Relaxed structures: Pt8Ge

Films of Pt8Ge were cut with (100) or (110) faces. Each has the bulk's composition, and bare surfaces. The in-plane lattice was held at the bulk's, and all atoms relaxed.

The (100) surface of Pt8Ge (I4/mmm), 8.3 Å film, relaxed in r2SCAN:
18
Lattice="3.9807 0 0 0 8.2917 0 0 0 19.938" pbc="T T F"
Ge 1.99 4.146 6.232
Pt 0 2.743 6.573
Pt 0 5.549 6.573
Pt 0 0 6.724
Pt 1.99 1.391 7.942
Pt 1.99 6.9 7.942
Pt 0 2.791 9.227
Pt 0 5.501 9.227
Pt 0 0 9.471
Pt 1.99 4.146 10.467
Pt 1.99 1.355 10.711
Pt 1.99 6.937 10.711
Pt 0 2.754 11.996
Pt 0 5.537 11.996
Pt 1.99 4.146 13.214
Pt 1.99 1.403 13.365
Pt 1.99 6.889 13.365
Ge 0 0 13.706

The (100) surface of Pt8Ge (I4/mmm), 8.3 Å film, relaxed in PBEsol:
18
Lattice="3.9518 0 0 0 8.2577 0 0 0 19.938" pbc="T T F"
Ge 1.976 4.129 6.283
Pt 0 2.719 6.595
Pt 0 5.539 6.595
Pt 0 0 6.736
Pt 1.976 1.381 7.954
Pt 1.976 6.876 7.954
Pt 0 2.776 9.239
Pt 0 5.482 9.239
Pt 0 0 9.468
Pt 1.976 4.129 10.47
Pt 1.976 1.353 10.699
Pt 1.976 6.905 10.699
Pt 0 2.747 11.984
Pt 0 5.51 11.984
Pt 1.976 4.129 13.202
Pt 1.976 1.41 13.343
Pt 1.976 6.848 13.343
Ge 0 0 13.655

The (110) surface of Pt8Ge (I4/mmm), 11.7 Å film, relaxed in r2SCAN:
18
Lattice="3.9807 0 0 -1.9903 5.8631 0 0 0 22.6923" pbc="T T F"
Pt 0 0 6.55
Pt 1.99 1.928 6.58
Pt 0 3.935 6.58
Ge 1.99 0 8.307
Pt 0 1.94 8.456
Pt 1.99 3.923 8.456
Pt 0 0 10.319
Pt 1.99 1.913 10.363
Pt 0 3.951 10.363
Pt 0 1.913 12.33
Pt 1.99 3.951 12.33
Pt 1.99 0 12.373
Pt 1.99 1.94 14.236
Pt 0 3.923 14.236
Ge 0 0 14.386
Pt 1.99 0 16.143
Pt 0 1.928 16.112
Pt 1.99 3.935 16.112

The (110) surface of Pt8Ge (I4/mmm), 11.7 Å film, relaxed in PBEsol:
18
Lattice="3.9518 0 0 -1.9759 5.839 0 0 0 22.6923" pbc="T T F"
Pt 0 0 6.576
Pt 1.976 1.924 6.594
Pt 0 3.915 6.594
Ge 1.976 0 8.34
Pt 0 1.938 8.465
Pt 1.976 3.901 8.465
Pt 0 0 10.326
Pt 1.976 1.909 10.368
Pt 0 3.93 10.368
Pt 0 1.909 12.325
Pt 1.976 3.93 12.325
Pt 1.976 0 12.366
Pt 1.976 1.938 14.227
Pt 0 3.901 14.227
Ge 0 0 14.353
Pt 1.976 0 16.116
Pt 0 1.924 16.098
Pt 1.976 3.915 16.098
